Relaxed structures: Na6CrS4

In Na6CrS4, the spins of the Cr atoms were started parallel, alternating in sign from one plane of Cr to the next, or absent. The atoms, the lattice and the sizes of the moments relaxed in each state.

Na6CrS4 (P63mc), spins ferromagnetic, relaxed in r2SCAN (VASP):
{"group": "P6_3mc", "cell": {"a": 8.995, "c": 6.79}, "sites": [["Cr", "2b", "1/3", "2/3", 0.7124], ["Na", "6c", 0.0585, 0.5292, 0.328], ["Na", "6c", 0.1454, 0.2908, 0.0035], ["S", "2b", "1/3", "2/3", 0.0577], ["S", "6c", 0.186, 0.372, 0.6029]]}

Na6CrS4 (P63mc), spins ferromagnetic, relaxed in PBEsol (Quantum ESPRESSO):
{"group": "P6_3mc", "cell": {"a": 8.947, "c": 6.816}, "sites": [["Cr", "2b", "1/3", "2/3", 0.708], ["Na", "6c", 0.0613, 0.5307, 0.328], ["Na", "6c", 0.1448, 0.2897, 0.0031], ["S", "2b", "1/3", "2/3", 0.0526], ["S", "6c", 0.1881, 0.3762, 0.6063]]}

Na6CrS4 (started in P63mc), spins alternating (0001) planes, relaxed in r2SCAN (VASP):
{"group": "P3m1", "cell": {"a": 8.996, "c": 6.793}, "sites": [["Cr", "1b", "1/3", "2/3", 0.2867], ["Cr", "1c", "2/3", "1/3", 0.7875], ["Na", "3d", 0.0583, 0.5291, 0.671], ["Na", "3d", 0.1455, 0.291, 0.9968], ["Na", "3d", 0.2903, 0.1451, 0.4972], ["Na", "3d", 0.5291, 0.0583, 0.1721], ["S", "1b", "1/3", "2/3", 0.9415], ["S", "1c", "2/3", "1/3", 0.4423], ["S", "3d", 0.1858, 0.3716, 0.3973], ["S", "3d", 0.3718, 0.1859, 0.8975]]}

Na6CrS4 (started in P63mc), spins alternating (0001) planes, relaxed in PBEsol (Quantum ESPRESSO):
{"group": "P3m1", "cell": {"a": 8.939, "c": 6.836}, "sites": [["Cr", "1a", 0, 0, 0.2902], ["Cr", "1b", "1/3", "2/3", 0.7904], ["Na", "3d", 0.1356, 0.2711, 0.6715], ["Na", "3d", 0.1978, 0.3956, 0.1716], ["Na", "3d", 0.3767, 0.1883, 0.9979], ["Na", "3d", 0.5217, 0.0434, 0.498], ["S", "1a", 0, 0, 0.9462], ["S", "1b", "1/3", "2/3", 0.4464], ["S", "3d", 0.0427, 0.5213, 0.8939], ["S", "3d", 0.2907, 0.1453, 0.3939]]}

Na6CrS4 (P63mc), no spin, relaxed in r2SCAN (VASP):
{"group": "P6_3mc", "cell": {"a": 8.873, "c": 6.842}, "sites": [["Cr", "2b", "1/3", "2/3", 0.7126], ["Na", "6c", 0.064, 0.532, 0.3296], ["Na", "6c", 0.147, 0.2939, 0.0012], ["S", "2b", "1/3", "2/3", 0.0504], ["S", "6c", 0.1901, 0.3801, 0.6059]]}

Na6CrS4 (P63mc), no spin, relaxed in PBEsol (Quantum ESPRESSO):
{"group": "P6_3mc", "cell": {"a": 8.961, "c": 6.804}, "sites": [["Cr", "2b", "1/3", "2/3", 0.7146], ["Na", "6c", 0.0625, 0.5313, 0.3249], ["Na", "6c", 0.1372, 0.2744, 0.0031], ["S", "2b", "1/3", "2/3", 0.0419], ["S", "6c", 0.1974, 0.3948, 0.6108]]}
